Relaxed structures: CaNi2RuO6

One point defect at a time was put into CaNi2RuO6: Ni vacancy (site 2 of 2); He interstitial. The perfect cell has 40 atoms. Its lattice was held, and the atoms relaxed.

CaNi2RuO6 (R3), spin-polarized, relaxed in r2SCAN:
{"group": "R3", "cell": {"a": 5.163, "c": 13.973}, "sites": [["Ca", "3a", 0, 0, 0.0045], ["Ni", "3a", 0, 0, 0.2842], ["Ni", "3a", 0, 0, 0.7948], ["O", "9b", 0.0037, 0.3269, 0.8785], ["O", "9b", 0.0238, 0.6053, 0.056], ["Ru", "3a", 0, 0, 0.4827]]}

CaNi2RuO6 (R3), spin-polarized, relaxed in PBEsol (doubtful):
{"group": "R3", "cell": {"a": 5.096, "c": 13.767}, "sites": [["Ca", "3a", 0, 0, 0.0086], ["Ni", "3a", 0, 0, 0.2804], ["Ni", "3a", 0, 0, 0.7961], ["O", "9b", 0.0049, 0.3483, 0.5456], ["O", "9b", 0.0183, 0.5915, 0.0549], ["Ru", "3a", 0, 0, 0.4831]]}

CaNi2RuO6 (R3), spin-polarized, relaxed in r2SCAN+rVV10:
{"group": "R3", "cell": {"a": 5.151, "c": 13.896}, "sites": [["Ca", "3a", 0, 0, 0.0053], ["Ni", "3a", 0, 0, 0.2841], ["Ni", "3a", 0, 0, 0.7949], ["O", "9b", 0.0048, 0.327, 0.8785], ["O", "9b", 0.0232, 0.6043, 0.0556], ["Ru", "3a", 0, 0, 0.4829]]}

A neutral Ni vacancy (site 2 of 2) in CaNi2RuO6 (R3), 40-atom cell, spin-polarized, relaxed in r2SCAN:
{"group": "R3", "cell": {"a": 10.325, "c": 13.973}, "sites": [["Ca", "3a", 0, 0, 0.9835], ["Ca", "9b", 0.1822, 0.8162, 0.3315], ["Ni", "3a", 0, 0, 0.2002], ["Ni", "9b", 0.0011, 0.4957, 0.7184], ["Ni", "9b", 0.0012, 0.5152, 0.2039], ["O", "9b", 0.0003, 0.8184, 0.7977], ["O", "9b", 0.0006, 0.3442, 0.1185], ["O", "9b", 0.0043, 0.2115, 0.9436], ["O", "9b", 0.0188, 0.6396, 0.6156], ["O", "9b", 0.0545, 0.1666, 0.6044], ["O", "9b", 0.1537, 0.1514, 0.1208], ["O", "9b", 0.1607, 0.6703, 0.1219], ["O", "9b", 0.1637, 0.016, 0.27], ["Ru", "3a", 0, 0, 0.5196], ["Ru", "9b", 0.1613, 0.3391, 0.853]]}

A neutral Ni vacancy (site 2 of 2) in CaNi2RuO6 (R3), 40-atom cell, spin-polarized, relaxed in r2SCAN+rVV10:
{"group": "R3", "cell": {"a": 10.301, "c": 13.896}, "sites": [["Ca", "3a", 0, 0, 0.9822], ["Ca", "9b", 0.1826, 0.8161, 0.3308], ["Ni", "3a", 0, 0, 0.2003], ["Ni", "9b", 0.0008, 0.4954, 0.7182], ["Ni", "9b", 0.0009, 0.5149, 0.204], ["O", "9b", 0.0002, 0.8199, 0.7975], ["O", "9b", 0.0015, 0.3454, 0.1187], ["O", "9b", 0.0042, 0.212, 0.9442], ["O", "9b", 0.0191, 0.6398, 0.6156], ["O", "9b", 0.0559, 0.1667, 0.6055], ["O", "9b", 0.1537, 0.1517, 0.1203], ["O", "9b", 0.1606, 0.6705, 0.1218], ["O", "9b", 0.1637, 0.0162, 0.2705], ["Ru", "3a", 0, 0, 0.5196], ["Ru", "9b", 0.1611, 0.339, 0.8525]]}

A neutral He interstitial in CaNi2RuO6 (R3), 40-atom cell, spin-polarized, relaxed in r2SCAN:
{"group": "R3", "cell": {"a": 10.325, "c": 13.973}, "sites": [["Ca", "3a", 0, 0, 0.4714], ["Ca", "9b", 0.1688, 0.8292, 0.8346], ["He", "3a", 0, 0, 0.8608], ["Ni", "3a", 0, 0, 0.2219], ["Ni", "3a", 0, 0, 0.6863], ["Ni", "9b", 0.0018, 0.5085, 0.7107], ["Ni", "9b", 0.0059, 0.502, 0.2214], ["O", "9b", 0.0029, 0.344, 0.6197], ["O", "9b", 0.0118, 0.2197, 0.4471], ["O", "9b", 0.0176, 0.6384, 0.1133], ["O", "9b", 0.0369, 0.1563, 0.1176], ["O", "9b", 0.1574, 0.1488, 0.6108], ["O", "9b", 0.1591, 0.0147, 0.757], ["O", "9b", 0.162, 0.6711, 0.6285], ["O", "9b", 0.1659, 0.1632, 0.2968], ["Ru", "3a", 0, 0, 0.0247], ["Ru", "9b", 0.1607, 0.3375, 0.3507]]}

A neutral He interstitial in CaNi2RuO6 (R3), 40-atom cell, spin-polarized, relaxed in PBEsol (doubtful):
{"group": "R3", "cell": {"a": 10.193, "c": 13.767}, "sites": [["Ca", "3a", 0, 0, 0.9818], ["Ca", "9b", 0.1696, 0.8284, 0.3274], ["He", "3a", 0, 0, 0.3651], ["Ni", "3a", 0, 0, 0.1944], ["Ni", "3a", 0, 0, 0.7244], ["Ni", "9b", 0.001, 0.5052, 0.2067], ["Ni", "9b", 0.0025, 0.4999, 0.72], ["O", "9b", 0.0041, 0.3262, 0.4528], ["O", "9b", 0.0073, 0.2157, 0.9452], ["O", "9b", 0.0192, 0.7164, 0.947], ["O", "9b", 0.0453, 0.1594, 0.6171], ["O", "9b", 0.1587, 0.6711, 0.1274], ["O", "9b", 0.1594, 0.1579, 0.1148], ["O", "9b", 0.1685, 0.1612, 0.7919], ["O", "9b", 0.1696, 0.0314, 0.2676], ["Ru", "3a", 0, 0, 0.5227], ["Ru", "9b", 0.1627, 0.3344, 0.8491]]}

A neutral He interstitial in CaNi2RuO6 (R3), 40-atom cell, spin-polarized, relaxed in r2SCAN+rVV10:
{"group": "R3", "cell": {"a": 10.301, "c": 13.896}, "sites": [["Ca", "3a", 0, 0, 0.4701], ["Ca", "9b", 0.1694, 0.829, 0.834], ["He", "3a", 0, 0, 0.8609], ["Ni", "3a", 0, 0, 0.2223], ["Ni", "3a", 0, 0, 0.686], ["Ni", "9b", 0.0016, 0.5084, 0.7108], ["Ni", "9b", 0.0055, 0.5017, 0.2213], ["O", "9b", 0.0039, 0.3451, 0.62], ["O", "9b", 0.0118, 0.2199, 0.4476], ["O", "9b", 0.0175, 0.6386, 0.1134], ["O", "9b", 0.0381, 0.1567, 0.1182], ["O", "9b", 0.1573, 0.1489, 0.6103], ["O", "9b", 0.159, 0.0144, 0.7572], ["O", "9b", 0.1618, 0.6712, 0.6285], ["O", "9b", 0.1657, 0.1625, 0.2969], ["Ru", "3a", 0, 0, 0.0246], ["Ru", "9b", 0.1607, 0.3376, 0.3504]]}
